Crystal record: CuTiSTe (P3m1)

This crystal was derived from LiTiSTe (P3m1; itself made from LiTiTe2 by substitution) by replacing Li by Cu.

Method
VASP relaxed the cell in PBE, with PBE PAW potentials (S, Ti_sv, Cu, Te), a 520 eV cutoff, Gaussian smearing of 0.1 eV. A copy was also relaxed with the machine-learned potential PET-OMat-S.

Computing times, on virtual CPUs of a shared server
Method | k-points | One run
PBE (VASP) | 13×13×6 | 91 s on 1 CPU
PET-OMat-S | n/a | 1 s on 1 CPU
One run is the wall time to compute the 4-atom cell from scratch, at fixed geometry with those k-points, plus any analysis of its bands, orbitals and charges, which differs between methods.

A machine-learned potential finds that this structure, once disturbed, distorts and gains at least 41 meV per atom. The density of states is a broadened average over interpolated bands, and can be 20% or more from the value at the Fermi level itself. The formation energy's elemental references include the S8 molecule. The Fermi velocity is from interpolated bands, which at times puts it 10 to 20% too low.

Structure
The crystal is trigonal, P3m1 (No. 156), with a = 3.661 Å, c = 6.412 Å. Its sites are Cu 1a (0, 0, 0.537); S 1c (2/3, 1/3, 0.751); Ti 1a (0, 0, 0.961); Te 1b (1/3, 2/3, 0.250).

Stability
At 0 K, PET-OMat-S finds a vibration that is very soft or unstable.

Properties
Formation energy (eV/atom): PBE gives −0.573, PET-OMat-S gives −0.583
Volume per atom (Å³): PBE gives 18.61, PET-OMat-S gives 18.53
Bulk modulus (GPa): PET-OMat-S gives 77
Density of states at E_F (states/eV per atom): PBE gives 0.73
Mean Fermi velocity (10⁵ m/s): PBE gives 2.7

It has no band gap in PBE, and the states at the Fermi level are mainly Ti d.